Computed properties of Li4CoF7 (F-43m)

The starting structure is that of Li4MnF7 (F-43m), with Mn replaced by Co.

Structure relaxed by PBE in the program VASP. Relaxed separately: the machine-learned potential PET-OMat-S.

Computing times, on virtual CPUs of a shared server
Method | k-points | One run
PBE (VASP) | 6×6×6 | 3.4 min on 1 CPU
PET-OMat-S | n/a | under 1 s on 1 CPU
One run is the wall time to compute the 12-atom cell from scratch, at fixed geometry with those k-points, plus any analysis of its bands, orbitals and charges, which differs between methods.

The density of states is a broadened average over interpolated bands, and can be 20% or more from the value at the Fermi level itself. The orbitals' densities at the program's own Fermi level add up to more than the PBE density of states. Two such values in three are over 10% too low, and some by half. PBE often misses the gap of magnetic compounds like this one. Bulk Li4CoF7 was computed with parallel spins. At its relaxed geometry under PBE, one antiparallel start ends within 15 meV per magnetic atom, so the true order is left open. A review of the runs doubts the band gap and density of states from PBE (VASP), as the cell's symmetry or starting geometry may have kept it from a lower structure.

The crystal is cubic (F-43m). Its primitive cell in fractional coordinates:
a, b, c = 5.915, 5.915, 5.915 Å; α, β, γ = 60°, 60°, 60°
Li 0.6267 0.1199 0.6267
Li 0.6267 0.6267 0.6267
Li 0.6267 0.6267 0.1199
Li 0.1199 0.6267 0.6267
F 0.75 0.75 0.75
F 0.7651 0.2349 0.7651
F 0.2349 0.7651 0.7651
F 0.2349 0.2349 0.7651
F 0.7651 0.2349 0.2349
F 0.7651 0.7651 0.2349
F 0.2349 0.7651 0.2349
Co 0 0 0

Property | PBE | PET-OMat-S
Formation energy (eV/atom) | −2.549 | n/a
Spin moment per atom (μB) | 0.33 | n/a
Volume per atom (Å³) | 12.20 | 12.14
Density of states within 0.4 eV of E_F (states/eV per atom) | 0.33 | n/a
Highest phonon at Γ (cm⁻¹) | 648 | 679

It has no band gap in PBE, and the states at the Fermi level are mainly Co d. In ABINIT, PBE converged to another spin state.

At 0 K, PBE finds it unstable against strain.